Relaxed structures: CdZnTe2

In CdZnTe2, one Te atom in 18 (next to 3 Cd and 1 Zn) was replaced by P or Se. All runs used one cell of 36 atoms, in which the atoms and the lattice relaxed.

P substituting for Te (next to 3 Cd and 1 Zn) in CdZnTe2 (P3m1), 1 in 18, relaxed in PBEsol (VASP):
{"group": "R3m", "cell": {"a": 13.153, "c": 21.893}, "sites": [["Cd", "9b", 0.1992, 0.0996, 0.1645], ["Cd", "9b", 0.2213, 0.4427, 0.1681], ["Cd", "9b", 0.2216, 0.1108, 0.8378], ["P", "3a", 0, 0, 0.1186], ["Te", "3a", 0, 0, 0.4521], ["Te", "3a", 0, 0, 0.7855], ["Te", "9b", 0.219, 0.1095, 0.9648], ["Te", "9b", 0.2216, 0.1108, 0.2934], ["Te", "9b", 0.222, 0.444, 0.2957], ["Te", "18c", 0.0036, 0.334, 0.7863], ["Zn", "3a", 0, 0, 0.0133], ["Zn", "3a", 0, 0, 0.3323], ["Zn", "3a", 0, 0, 0.6655], ["Zn", "18c", 0.0013, 0.3339, 0.9996]]}

Se substituting for Te (next to 3 Cd and 1 Zn) in CdZnTe2 (P3m1), 1 in 18, relaxed in PBEsol (VASP):
{"group": "R3m", "cell": {"a": 13.224, "c": 21.872}, "sites": [["Cd", "9b", 0.2125, 0.1062, 0.1656], ["Cd", "9b", 0.2218, 0.1109, 0.8368], ["Cd", "9b", 0.2222, 0.1111, 0.5021], ["Se", "3a", 0, 0, 0.1189], ["Te", "3a", 0, 0, 0.4525], ["Te", "3a", 0, 0, 0.7865], ["Te", "9b", 0.2208, 0.1104, 0.9648], ["Te", "9b", 0.221, 0.1105, 0.2942], ["Te", "9b", 0.2222, 0.1111, 0.6297], ["Te", "18c", 0.0012, 0.334, 0.7863], ["Zn", "3a", 0, 0, 0.0058], ["Zn", "3a", 0, 0, 0.3326], ["Zn", "3a", 0, 0, 0.6664], ["Zn", "18c", 0.0011, 0.3343, 0.9993]]}

Se substituting for Te (next to 3 Cd and 1 Zn) in CdZnTe2 (P3m1), 1 in 18, relaxed in rSCAN (VASP):
{"group": "R3m", "cell": {"a": 13.349, "c": 22.088}, "sites": [["Cd", "9b", 0.2122, 0.1061, 0.1653], ["Cd", "9b", 0.2219, 0.111, 0.5022], ["Cd", "9b", 0.2222, 0.4444, 0.5034], ["Se", "3a", 0, 0, 0.1185], ["Te", "3a", 0, 0, 0.4523], ["Te", "3a", 0, 0, 0.7869], ["Te", "9b", 0.2208, 0.1104, 0.2941], ["Te", "9b", 0.2209, 0.1104, 0.9647], ["Te", "9b", 0.222, 0.111, 0.6299], ["Te", "18c", 0.0012, 0.3343, 0.7862], ["Zn", "3a", 0, 0, 0.0058], ["Zn", "3a", 0, 0, 0.3326], ["Zn", "3a", 0, 0, 0.6674], ["Zn", "18c", 0.0014, 0.3344, 0.9994]]}
